Relaxed structures: La2MnCoSi2

Superlattices of La2MnCoSi2 and La2MnCoGe2 were built with (100) interfaces. Each has n planes of Si and then n of Ge, and n was varied. Each stands free: its atoms and lattice relaxed, so the two kinds of layer share one in-plane lattice. The two pure crystals are given unstrained, in the same structure.

La2MnCoSi2 (P-4m2), relaxed in PBEsol (VASP):
{"group": "P-4m2", "cell": {"a": 4.062, "c": 7.006}, "sites": [["Co", "1a", 0, 0, 0], ["La", "2g", 0, 0.5, 0.3136], ["Mn", "1b", 0.5, 0.5, 0], ["Si", "2g", 0, 0.5, 0.8397]]}
